Relaxed structures: Ti2Ag3Al3

In Ti2Ag3Al3, a fraction x of the Ag atoms was replaced by In. Every composition used one cell of 16 atoms with 6 of these sites, and the atoms and the lattice relaxed.

Ti2Ag3Al3 (Pmmm), relaxed in r2SCAN (VASP):
{"group": "Pmmm", "cell": {"a": 4.105, "b": 4.188, "c": 7.61}, "sites": [["Ag", "1f", 0.5, 0.5, 0], ["Ag", "2r", 0, 0.5, 0.2543], ["Al", "1a", 0, 0, 0], ["Al", "1c", 0, 0, 0.5], ["Al", "1h", 0.5, 0.5, 0.5], ["Ti", "2s", 0.5, 0, 0.2608]]}

Ti2Ag3Al3 (Pmmm), relaxed in PBEsol (VASP):
{"group": "Pmmm", "cell": {"a": 4.082, "b": 4.125, "c": 7.616}, "sites": [["Ag", "1f", 0.5, 0.5, 0], ["Ag", "2r", 0, 0.5, 0.2527], ["Al", "1a", 0, 0, 0], ["Al", "1c", 0, 0, 0.5], ["Al", "1h", 0.5, 0.5, 0.5], ["Ti", "2s", 0.5, 0, 0.2614]]}

Ti4InAg5Al6 (Fmmm), relaxed in PBEsol (VASP):
{"group": "Fmmm", "cell": {"a": 8.152, "b": 8.242, "c": 15.48}, "sites": [["Ag", "4b", 0, 0, 0.5], ["Ag", "16n", 0.2463, 0, 0.3716], ["Al", "8e", 0.25, 0.25, 0], ["Al", "8f", 0.25, 0.25, 0.25], ["Al", "8i", 0, 0, 0.251], ["In", "4a", 0, 0, 0], ["Ti", "16m", 0, 0.248, 0.1299]]}

Ti2In2AgAl3 (Pmmm), relaxed in r2SCAN (VASP):
{"group": "Pmmm", "cell": {"a": 4.057, "b": 4.152, "c": 8.27}, "sites": [["Ag", "1e", 0, 0.5, 0], ["Al", "1b", 0.5, 0, 0], ["Al", "1d", 0.5, 0, 0.5], ["Al", "1g", 0, 0.5, 0.5], ["In", "2t", 0.5, 0.5, 0.246], ["Ti", "2q", 0, 0, 0.266]]}

Ti2In2AgAl3 (Pmmm), relaxed in PBEsol (VASP):
{"group": "Pmmm", "cell": {"a": 4.033, "b": 4.125, "c": 8.231}, "sites": [["Ag", "1e", 0, 0.5, 0], ["Al", "1b", 0.5, 0, 0], ["Al", "1d", 0.5, 0, 0.5], ["Al", "1g", 0, 0.5, 0.5], ["In", "2t", 0.5, 0.5, 0.2454], ["Ti", "2q", 0, 0, 0.2662]]}

Ti4In5AgAl6 (Fmmm), relaxed in PBEsol (VASP):
{"group": "Fmmm", "cell": {"a": 8.21, "b": 8.292, "c": 16.425}, "sites": [["Ag", "4b", 0, 0, 0.5], ["Al", "8e", 0.25, 0.25, 0], ["Al", "8f", 0.25, 0.25, 0.25], ["Al", "8i", 0, 0, 0.2488], ["In", "4a", 0, 0, 0], ["In", "16n", 0.2403, 0, 0.374], ["Ti", "16m", 0, 0.244, 0.1317]]}

Ti2In3Al3 (Pmmm), relaxed in r2SCAN (VASP):
{"group": "Pmmm", "cell": {"a": 4.175, "b": 4.209, "c": 8.27}, "sites": [["Al", "1b", 0.5, 0, 0], ["Al", "1d", 0.5, 0, 0.5], ["Al", "1g", 0, 0.5, 0.5], ["In", "1e", 0, 0.5, 0], ["In", "2t", 0.5, 0.5, 0.2607], ["Ti", "2q", 0, 0, 0.2607]]}

Ti2In3Al3 (Pmmm), relaxed in PBEsol (VASP):
{"group": "Pmmm", "cell": {"a": 4.155, "b": 4.186, "c": 8.231}, "sites": [["Al", "1a", 0, 0, 0], ["Al", "1c", 0, 0, 0.5], ["Al", "1h", 0.5, 0.5, 0.5], ["In", "1f", 0.5, 0.5, 0], ["In", "2r", 0, 0.5, 0.2598], ["Ti", "2s", 0.5, 0, 0.2606]]}
